Relaxed structures: CeIrCoSi2

The Co and Ir atoms of CeIrCoSi2 were arranged in different patterns on the sites that they share. All patterns used one cell of 15 atoms with 6 of these sites, and the atoms and the lattice relaxed.

CeIrCoSi2 (I-4m2), relaxed in PBEsol (VASP):
{"group": "I-4m2", "cell": {"a": 3.962, "c": 9.971}, "sites": [["Ce", "2a", 0, 0, 0], ["Co", "2c", 0, 0.5, 0.25], ["Ir", "2d", 0, 0.5, 0.75], ["Si", "4e", 0, 0, 0.3764]]}
